Relaxed structures: CaAgAsO4

In CaAgAsO4, every Ca atom was replaced by Mg, Zn or Sr. Each began in the structure of CaAgAsO4, and the atoms and the lattice relaxed within its symmetry.

CaAgAsO4 (Cmcm), relaxed in r2SCAN+D3(BJ) (our DFT code):
{"group": "Cmcm", "cell": {"a": 5.801, "b": 9.375, "c": 7.042}, "sites": [["Ag", "4c", 0, 0.3135, 0.75], ["As", "4c", 0, 0.3472, 0.25], ["Ca", "4a", 0, 0, 0], ["O", "8f", 0, 0.2415, 0.0577], ["O", "8g", 0.2343, 0.4572, 0.25]]}

CaAgAsO4 (Cmcm), relaxed in optB88-vdW (SIESTA):
{"group": "Cmcm", "cell": {"a": 5.842, "b": 9.543, "c": 7.163}, "sites": [["Ag", "4c", 0, 0.316, 0.75], ["As", "4c", 0, 0.346, 0.25], ["Ca", "4a", 0, 0, 0], ["O", "8f", 0, 0.239, 0.0553], ["O", "8g", 0.2384, 0.4597, 0.25]]}

MgAgAsO4 (Cmcm), relaxed in HSE06 (our DFT code):
{"group": "Cmcm", "cell": {"a": 5.573, "b": 8.959, "c": 6.825}, "sites": [["Ag", "4c", 0, 0.3219, 0.75], ["As", "4c", 0, 0.3334, 0.25], ["Mg", "4a", 0, 0, 0], ["O", "8f", 0, 0.2197, 0.0557], ["O", "8g", 0.2443, 0.4491, 0.25]]}

MgAgAsO4 (Cmcm), relaxed in r2SCAN+D3(BJ) (our DFT code):
{"group": "Cmcm", "cell": {"a": 5.487, "b": 8.968, "c": 6.757}, "sites": [["Ag", "4c", 0, 0.3231, 0.75], ["As", "4c", 0, 0.3336, 0.25], ["Mg", "4a", 0, 0, 0], ["O", "8f", 0, 0.2195, 0.0539], ["O", "8g", 0.2473, 0.4508, 0.25]]}

ZnAgAsO4 (Cmcm), unstable to distortion according to a learned potential, relaxed in PBEsol (our DFT code):
{"group": "Cmcm", "cell": {"a": 5.543, "b": 8.896, "c": 6.81}, "sites": [["Ag", "4c", 0, 0.3244, 0.75], ["As", "4c", 0, 0.3306, 0.25], ["O", "8f", 0, 0.2177, 0.0491], ["O", "8g", 0.2457, 0.451, 0.25], ["Zn", "4a", 0, 0, 0]]}

ZnAgAsO4 (Cmcm), unstable to distortion according to a learned potential, relaxed in r2SCAN (our DFT code):
{"group": "Cmcm", "cell": {"a": 5.576, "b": 8.876, "c": 6.873}, "sites": [["Ag", "4c", 0, 0.3236, 0.75], ["As", "4c", 0, 0.3296, 0.25], ["O", "8f", 0, 0.2165, 0.0531], ["O", "8g", 0.2441, 0.4473, 0.25], ["Zn", "4a", 0, 0, 0]]}

ZnAgAsO4 (Cmcm), unstable to distortion according to a learned potential, relaxed in r2SCAN+D3(BJ) (our DFT code):
{"group": "Cmcm", "cell": {"a": 5.53, "b": 8.876, "c": 6.825}, "sites": [["Ag", "4c", 0, 0.3243, 0.75], ["As", "4c", 0, 0.3301, 0.25], ["O", "8f", 0, 0.2169, 0.0524], ["O", "8g", 0.2454, 0.4482, 0.25], ["Zn", "4a", 0, 0, 0]]}

SrAgAsO4 (Cmcm), relaxed in r2SCAN+D3(BJ) (our DFT code):
{"group": "Cmcm", "cell": {"a": 6.07, "b": 9.632, "c": 7.182}, "sites": [["Ag", "4c", 0, 0.3138, 0.75], ["As", "4c", 0, 0.3534, 0.25], ["O", "8f", 0, 0.2522, 0.0589], ["O", "8g", 0.2236, 0.4599, 0.25], ["Sr", "4a", 0, 0, 0]]}

SrAgAsO4 (Cmcm), relaxed in optB88-vdW (SIESTA):
{"group": "Cmcm", "cell": {"a": 6.094, "b": 9.788, "c": 7.349}, "sites": [["Ag", "4c", 0, 0.3171, 0.75], ["As", "4c", 0, 0.3524, 0.25], ["O", "8f", 0, 0.2501, 0.0572], ["O", "8g", 0.2281, 0.4627, 0.25], ["Sr", "4a", 0, 0, 0]]}

SrAgAsO4 (Cmcm), held on the lattice of CaAgAsO4, relaxed in HSE06 (our DFT code):
{"group": "Cmcm", "cell": {"a": 5.875, "b": 9.438, "c": 7.083}, "sites": [["Ag", "4c", 0, 0.3128, 0.75], ["As", "4c", 0, 0.3534, 0.25], ["O", "8f", 0, 0.2517, 0.0578], ["O", "8g", 0.2266, 0.4623, 0.25], ["Sr", "4a", 0, 0, 0]]}

SrAgAsO4 (Cmcm), held on the lattice of CaAgAsO4, relaxed in r2SCAN+D3(BJ) (our DFT code):
{"group": "Cmcm", "cell": {"a": 5.801, "b": 9.375, "c": 7.042}, "sites": [["Ag", "4c", 0, 0.3091, 0.75], ["As", "4c", 0, 0.3548, 0.25], ["O", "8f", 0, 0.2524, 0.0563], ["O", "8g", 0.2272, 0.466, 0.25], ["Sr", "4a", 0, 0, 0]]}
